Relaxed structures: HgN2

In HgN2, every N atom was replaced by P or As. Each began in the structure of HgN2, and the atoms and the lattice relaxed within its symmetry.

HgN2 (C2/m), relaxed in r2SCAN+rVV10+SOC (our DFT code):
{"group": "C2/m", "cell": {"a": 3.422, "b": 5.498, "c": 7.108, "beta": 95.74}, "sites": [["Hg", "2a", 0, 0, 0], ["N", "4i", 0.0409, 0.5, 0.4274]]}

HgN2 (C2/m), relaxed in rev-vdW-DF2 (CP2K):
{"group": "C2/m", "cell": {"a": 3.627, "b": 5.871, "c": 7.393, "beta": 96.97}, "sites": [["Hg", "2a", 0, 0, 0], ["N", "4i", 0.0476, 0.5, 0.4315]]}

HgAs2 (Fmmm), unstable to distortion according to a learned potential, relaxed in PBEsol (our DFT code) (doubtful: two programs disagree under PBEsol):
{"group": "Fmmm", "cell": {"a": 3.435, "b": 5.101, "c": 14.972}, "sites": [["As", "8i", 0, 0, 0.3113], ["Hg", "4a", 0, 0, 0]]}

HgAs2 (Fmmm), unstable to distortion according to a learned potential, relaxed in LAK (VASP):
{"group": "Fmmm", "cell": {"a": 3.537, "b": 5.995, "c": 17.326}, "sites": [["As", "8i", 0, 0, 0.2985], ["Hg", "4a", 0, 0, 0]]}

HgAs2 (Fmmm), unstable to distortion according to a learned potential, relaxed in r2SCAN+rVV10+SOC (our DFT code):
{"group": "Fmmm", "cell": {"a": 3.448, "b": 5.431, "c": 15.37}, "sites": [["As", "8i", 0, 0, 0.3064], ["Hg", "4a", 0, 0, 0]]}

HgAs2 (Fmmm), unstable to distortion according to a learned potential, relaxed in rev-vdW-DF2 (CP2K):
{"group": "Fmmm", "cell": {"a": 3.536, "b": 5.525, "c": 15.466}, "sites": [["As", "8i", 0, 0, 0.3071], ["Hg", "4a", 0, 0, 0]]}
